Relaxed structures: UPb3

Films of UPb3 were cut with (111) or (311) faces. Each has the bulk's composition, and bare surfaces. The in-plane lattice was held at the bulk's, and all atoms relaxed.

UPb3 (Pm-3m), spin-polarized, not the ground state, relaxed in PBEsol (our DFT code):
{"group": "Pm-3m", "cell": {"a": 4.738}, "sites": [["Pb", "3c", 0, 0.5, 0.5], ["U", "1a", 0, 0, 0]]}

UPb3 (Pm-3m), spin-polarized, not the ground state, relaxed in optPBE-vdW (VASP):
{"group": "Pm-3m", "cell": {"a": 4.877}, "sites": [["Pb", "3c", 0, 0.5, 0.5], ["U", "1a", 0, 0, 0]]}

UPb3 (Pm-3m), spin-polarized, not the ground state, relaxed in r2SCAN (VASP):
{"group": "Pm-3m", "cell": {"a": 4.816}, "sites": [["Pb", "3c", 0, 0.5, 0.5], ["U", "1a", 0, 0, 0]]}

The (111) surface of UPb3 (Pm-3m), 10.9 Å film, spin-polarized, not the ground state, relaxed in PBEsol (our DFT code) (doubtful):
16
Lattice="6.7002 0 0 -3.3501 5.8025 0 0 0 21.2035" pbc="T T F"
Pb 0 1.974 6.351
Pb -1.641 4.816 6.351
Pb 1.641 4.816 6.351
U 3.35 1.934 6.738
Pb 1.645 0.95 9.197
Pb 5.055 0.95 9.197
Pb 3.35 3.903 9.197
U 0 3.868 9.365
U 0 0 11.839
Pb -1.645 2.919 12.007
Pb 1.645 2.919 12.007
Pb 0 5.768 12.007
U 3.35 1.934 14.465
Pb 0 1.895 14.852
Pb -1.709 4.855 14.852
Pb 1.709 4.855 14.852

The (111) surface of UPb3 (Pm-3m), 10.9 Å film, spin-polarized, not the ground state, relaxed in r2SCAN (our DFT code) (doubtful):
16
Lattice="6.8725 0 0 -3.4363 5.9518 0 0 0 21.2035" pbc="T T F"
Pb 0 2.04 6.313
Pb -1.67 4.932 6.313
Pb 1.669 4.932 6.313
U 3.436 1.984 6.67
Pb 1.674 0.966 9.164
Pb 5.199 0.966 9.164
Pb 3.436 4.019 9.164
U 0 3.968 9.326
U 0 0 11.877
Pb -1.674 3.001 12.04
Pb 1.674 3.001 12.04
Pb 0 5.901 12.04
U 3.436 1.984 14.534
Pb 0 1.928 14.891
Pb -1.767 4.988 14.891
Pb 1.767 4.988 14.891
